Relaxed structures: Ti3Pd5

The amount of Be in Ti3Pd5 was varied, by putting it in place of one Pd atom (next to 2 Pd and 8 Ti) in cells of 32, 16 and 8 atoms. In each cell the atoms and the lattice relaxed.

Ti3Pd5 (P4/mmm), relaxed in LDA (Quantum ESPRESSO):
{"group": "P4/mmm", "cell": {"a": 3.234, "c": 11.212}, "sites": [["Pd", "1b", 0, 0, 0.5], ["Pd", "2g", 0, 0, 0.2575], ["Pd", "2h", 0.5, 0.5, 0.1202], ["Ti", "1a", 0, 0, 0], ["Ti", "2h", 0.5, 0.5, 0.3631]]}

Ti3Pd5 (P4/mmm), relaxed in OFR2 (VASP):
{"group": "P4/mmm", "cell": {"a": 3.264, "c": 11.356}, "sites": [["Pd", "1b", 0, 0, 0.5], ["Pd", "2g", 0, 0, 0.2574], ["Pd", "2h", 0.5, 0.5, 0.1199], ["Ti", "1a", 0, 0, 0], ["Ti", "2h", 0.5, 0.5, 0.3629]]}

Ti3Pd5 (P4/mmm), relaxed in HSE12s (our DFT code):
{"group": "P4/mmm", "cell": {"a": 3.256, "c": 11.48}, "sites": [["Pd", "1b", 0, 0, 0.5], ["Pd", "2g", 0, 0, 0.2585], ["Pd", "2h", 0.5, 0.5, 0.1187], ["Ti", "1a", 0, 0, 0], ["Ti", "2h", 0.5, 0.5, 0.3619]]}

Be substituting for Pd (next to 2 Pd and 8 Ti) in Ti3Pd5 (P4/mmm), 5% Be, relaxed in r2SCAN (our DFT code):
{"group": "I4/mmm", "cell": {"a": 6.529, "c": 22.868}, "sites": [["Be", "2b", 0, 0, 0.5], ["Pd", "2a", 0, 0, 0], ["Pd", "4c", 0, 0.5, 0], ["Pd", "4e", 0, 0, 0.1219], ["Pd", "4e", 0, 0, 0.3843], ["Pd", "8g", 0, 0.5, 0.1209], ["Pd", "16m", 0.245, 0.245, 0.3098], ["Ti", "4d", 0, 0.5, 0.25], ["Ti", "4e", 0, 0, 0.2478], ["Ti", "16m", 0.2495, 0.2495, 0.4329]]}

Be substituting for Pd (next to 2 Pd and 8 Ti) in Ti3Pd5 (P4/mmm), 5% Be, relaxed in PBEsol (our DFT code):
{"group": "I4/mmm", "cell": {"a": 6.498, "c": 22.615}, "sites": [["Be", "2b", 0, 0, 0.5], ["Pd", "2a", 0, 0, 0], ["Pd", "4c", 0, 0.5, 0], ["Pd", "4e", 0, 0, 0.1223], ["Pd", "4e", 0, 0, 0.3844], ["Pd", "8g", 0, 0.5, 0.121], ["Pd", "16m", 0.2446, 0.2446, 0.3101], ["Ti", "4d", 0, 0.5, 0.25], ["Ti", "4e", 0, 0, 0.2477], ["Ti", "16m", 0.2497, 0.2497, 0.433]]}

Be substituting for Pd (next to 2 Pd and 8 Ti) in Ti3Pd5 (P4/mmm), 5% Be, relaxed in OFR2 (VASP):
{"group": "I4/mmm", "cell": {"a": 6.506, "c": 22.678}, "sites": [["Be", "2b", 0, 0, 0.5], ["Pd", "2a", 0, 0, 0], ["Pd", "4c", 0, 0.5, 0], ["Pd", "4e", 0, 0, 0.1221], ["Pd", "4e", 0, 0, 0.384], ["Pd", "8g", 0, 0.5, 0.121], ["Pd", "16m", 0.245, 0.245, 0.31], ["Ti", "4d", 0, 0.5, 0.25], ["Ti", "4e", 0, 0, 0.2478], ["Ti", "16m", 0.2497, 0.2497, 0.4329]]}

Be substituting for Pd (next to 2 Pd and 8 Ti) in Ti3Pd5 (P4/mmm), 5% Be, relaxed in HSE06 (our DFT code):
{"group": "I4/mmm", "cell": {"a": 6.507, "c": 22.898}, "sites": [["Be", "2b", 0, 0, 0.5], ["Pd", "2a", 0, 0, 0], ["Pd", "4c", 0, 0.5, 0], ["Pd", "4e", 0, 0, 0.1213], ["Pd", "4e", 0, 0, 0.3841], ["Pd", "8g", 0, 0.5, 0.1204], ["Pd", "16m", 0.2458, 0.2458, 0.3097], ["Ti", "4d", 0, 0.5, 0.25], ["Ti", "4e", 0, 0, 0.248], ["Ti", "16m", 0.2494, 0.2494, 0.4327]]}

Be substituting for Pd (next to 2 Pd and 8 Ti) in Ti3Pd5 (P4/mmm), 5% Be, relaxed in HSE12s (our DFT code):
{"group": "I4/mmm", "cell": {"a": 6.49, "c": 22.925}, "sites": [["Be", "2b", 0, 0, 0.5], ["Pd", "2a", 0, 0, 0], ["Pd", "4c", 0, 0.5, 0], ["Pd", "4e", 0, 0, 0.1212], ["Pd", "4e", 0, 0, 0.3841], ["Pd", "8g", 0, 0.5, 0.1204], ["Pd", "16m", 0.2458, 0.2458, 0.3095], ["Ti", "4d", 0, 0.5, 0.25], ["Ti", "4e", 0, 0, 0.2479], ["Ti", "16m", 0.2492, 0.2492, 0.4328]]}

Be substituting for Pd (next to 2 Pd and 8 Ti) in Ti3Pd5 (P4/mmm), 10% Be, relaxed in r2SCAN (our DFT code):
{"group": "I4/mmm", "cell": {"a": 4.616, "c": 22.697}, "sites": [["Be", "2a", 0, 0, 0], ["Pd", "2b", 0, 0, 0.5], ["Pd", "4e", 0, 0, 0.116], ["Pd", "4e", 0, 0, 0.3791], ["Pd", "8g", 0, 0.5, 0.1898], ["Ti", "4e", 0, 0, 0.2497], ["Ti", "8g", 0, 0.5, 0.0661]]}

Be substituting for Pd (next to 2 Pd and 8 Ti) in Ti3Pd5 (P4/mmm), 10% Be, relaxed in PBEsol (our DFT code):
{"group": "I4/mmm", "cell": {"a": 4.594, "c": 22.442}, "sites": [["Be", "2a", 0, 0, 0], ["Pd", "2b", 0, 0, 0.5], ["Pd", "4e", 0, 0, 0.1162], ["Pd", "4e", 0, 0, 0.3789], ["Pd", "8g", 0, 0.5, 0.1895], ["Ti", "4e", 0, 0, 0.2495], ["Ti", "8g", 0, 0.5, 0.066]]}

Be substituting for Pd (next to 2 Pd and 8 Ti) in Ti3Pd5 (P4/mmm), 10% Be, relaxed in OFR2 (VASP):
{"group": "I4/mmm", "cell": {"a": 4.6, "c": 22.52}, "sites": [["Be", "2a", 0, 0, 0], ["Pd", "2b", 0, 0, 0.5], ["Pd", "4e", 0, 0, 0.1164], ["Pd", "4e", 0, 0, 0.3789], ["Pd", "8g", 0, 0.5, 0.1896], ["Ti", "4e", 0, 0, 0.2496], ["Ti", "8g", 0, 0.5, 0.0662]]}

Be substituting for Pd (next to 2 Pd and 8 Ti) in Ti3Pd5 (P4/mmm), 10% Be, relaxed in HSE06 (our DFT code):
{"group": "I4/mmm", "cell": {"a": 4.605, "c": 22.675}, "sites": [["Be", "2a", 0, 0, 0], ["Pd", "2b", 0, 0, 0.5], ["Pd", "4e", 0, 0, 0.1159], ["Pd", "4e", 0, 0, 0.3798], ["Pd", "8g", 0, 0.5, 0.1898], ["Ti", "4e", 0, 0, 0.2497], ["Ti", "8g", 0, 0.5, 0.0663]]}

Be substituting for Pd (next to 2 Pd and 8 Ti) in Ti3Pd5 (P4/mmm), 10% Be, relaxed in HSE12s (our DFT code):
{"group": "I4/mmm", "cell": {"a": 4.592, "c": 22.711}, "sites": [["Be", "2a", 0, 0, 0], ["Pd", "2b", 0, 0, 0.5], ["Pd", "4e", 0, 0, 0.1159], ["Pd", "4e", 0, 0, 0.3798], ["Pd", "8g", 0, 0.5, 0.19], ["Ti", "4e", 0, 0, 0.2498], ["Ti", "8g", 0, 0.5, 0.0662]]}

Be substituting for Pd (next to 2 Pd and 8 Ti) in Ti3Pd5 (P4/mmm), 20% Be, relaxed in r2SCAN (our DFT code):
8
Lattice="3.2221 0 0 0 3.2221 0 0 0 11.3121" pbc="T T T"
Ti 0 0 0
Pd 1.611 1.611 1.376
Pd 0 0 3.055
Ti 1.611 1.611 4.278
Be 0 0 5.656
Ti 1.611 1.611 7.035
Pd 0 0 8.257
Pd 1.611 1.611 9.936

Be substituting for Pd (next to 2 Pd and 8 Ti) in Ti3Pd5 (P4/mmm), 20% Be, relaxed in PBEsol (our DFT code):
8
Lattice="3.2059 0 0 0 3.2059 0 0 0 11.1885" pbc="T T T"
Ti 0 0 0
Pd 1.603 1.603 1.365
Pd 0 0 3.016
Ti 1.603 1.603 4.232
Be 0 0 5.594
Ti 1.603 1.603 6.957
Pd 0 0 8.173
Pd 1.603 1.603 9.823

Be substituting for Pd (next to 2 Pd and 8 Ti) in Ti3Pd5 (P4/mmm), 20% Be, relaxed in LDA (Quantum ESPRESSO):
8
Lattice="3.1807 0 0 0 3.1807 0 0 0 11.062" pbc="T T T"
Ti 0 0 0
Pd 1.59 1.59 1.352
Pd 0 0 2.986
Ti 1.59 1.59 4.188
Be 0 0 5.531
Ti 1.59 1.59 6.874
Pd 0 0 8.076
Pd 1.59 1.59 9.71

Be substituting for Pd (next to 2 Pd and 8 Ti) in Ti3Pd5 (P4/mmm), 20% Be, relaxed in OFR2 (VASP):
8
Lattice="3.2125 0 0 0 3.2125 0 0 0 11.2216" pbc="T T T"
Ti 0 0 0
Pd 1.606 1.606 1.367
Pd 0 0 3.019
Ti 1.606 1.606 4.234
Be 0 0 5.611
Ti 1.606 1.606 6.987
Pd 0 0 8.203
Pd 1.606 1.606 9.854

Be substituting for Pd (next to 2 Pd and 8 Ti) in Ti3Pd5 (P4/mmm), 20% Be, relaxed in HSE06 (our DFT code):
8
Lattice="3.2128 0 0 0 3.2128 0 0 0 11.3277" pbc="T T T"
Ti 0 0 0
Pd 1.606 1.606 1.372
Pd 0 0 3.066
Ti 1.606 1.606 4.28
Be 0 0 5.664
Ti 1.606 1.606 7.048
Pd 0 0 8.262
Pd 1.606 1.606 9.956

Be substituting for Pd (next to 2 Pd and 8 Ti) in Ti3Pd5 (P4/mmm), 20% Be, relaxed in HSE12s (our DFT code):
8
Lattice="3.2081 0 0 0 3.2081 0 0 0 11.3214" pbc="T T T"
Ti 0 0 0
Pd 1.604 1.604 1.37
Pd 0 0 3.066
Ti 1.604 1.604 4.274
Be 0 0 5.661
Ti 1.604 1.604 7.048
Pd 0 0 8.256
Pd 1.604 1.604 9.951
